Hexagonal LuFe6GaGe5 from first principles

The starting structure is that of DyMn6GaGe5 (P-6m2), with Mn replaced by Fe, and Dy replaced by Lu.

VASP relaxed the atoms and the lattice in PBE, with PBE PAW potentials (Fe_pv, Ga_d, Ge_d, Lu_3), a 520 eV cutoff, Gaussian smearing of 0.1 eV and 6×6×2 k-points along the computed cell's own vectors. The spins are collinear and spin–orbit coupling is left out, so no moment has an orbital part. An atom's moment is the part within a sphere round it, so the atoms' moments needn't add up to the cell's. In a test, such moments on V to Ni lay typically 0.2 to 0.4 μB from measured ordered moments. In a test, a search of spin orders like the one below ended with antiparallel spins for three in four known antiferromagnets, and with parallel ones for seven in eight ferromagnets.

Computing times, on virtual CPUs of a shared server
Method | k-points | Work | Runs | Total CPU time
PBE (VASP) | 6×6×2 | 1 cell of 26 atoms, relaxed | 8 | 5.9 h
A total includes any relaxation, mostly from another method's geometry, and further runs for band edges, spin states, other properties or references, whose cells and meshes can differ.

The PBE formation energy is against the pure elements, each relaxed by the same method, and has no fitted corrections. In a test on known compounds, such values lay typically 0.05 eV per atom from measured enthalpies, and over 0.18 in one case of ten. It doesn't show whether the crystal is stable against other compounds.

The crystal is hexagonal (P-6m2). Its 26-atom cell in POSCAR format:
LuFe6GaGe5
1.0
5.0381 0 0
-2.5191 4.3632 0
0 0 16.349
Fe Ga Ge Lu
12 2 10 2
Direct
0.4997 0.5003 0.3762
0.4997 0.9995 0.3762
0.0005 0.5003 0.3762
0.4997 0.5003 0.1238
0.4997 0.9995 0.1238
0.0005 0.5003 0.1238
0.4997 0.5003 0.8762
0.4997 0.9995 0.8762
0.0005 0.5003 0.8762
0.4997 0.5003 0.6238
0.4997 0.9995 0.6238
0.0005 0.5003 0.6238
0.6667 0.3333 0.25
0.6667 0.3333 0.75
0.3333 0.6667 0
0.6667 0.3333 0
0 0 0.3276
0 0 0.1724
0.3333 0.6667 0.25
0.3333 0.6667 0.5
0.6667 0.3333 0.5
0 0 0.8276
0 0 0.6724
0.3333 0.6667 0.75
0 0 0
0 0 0.5

Spin moments in μB, in the same order of atoms:
PBE: 1.67 1.67 1.67 −1.67 −1.67 −1.67 −1.67 −1.67 −1.67 1.67 1.67 1.67 0.00 0.00 0.06 0.07 −0.06 0.06 0.00 −0.06 −0.07 0.06 −0.06 0.00 0.14 −0.14

Net spin moment of the 26-atom cell: PBE gives 0.00 μB
Formation energy: PBE gives −0.297 eV/atom
Volume: PBE gives 13.82 Å³ per atom

In PBE the state given has antiparallel spins that cancel, and no gap or one of under 0.1 eV. Its spins started with sizes of 3 μB on Fe. The cell was doubled to hold this order. The crystal was first relaxed from a start with parallel spins, and two other patterns of signs were then tried at that geometry. The lower lay 7 meV per atom of Fe below the first state, so it was relaxed in its turn and is the one given. The first had parallel spins, with a net moment of 20.23 μB for this cell. So small a difference leaves the true order open. The relaxation kept the symmetry of the atoms and their starting spins. Any distortions of under 0.02 Å were then averaged out.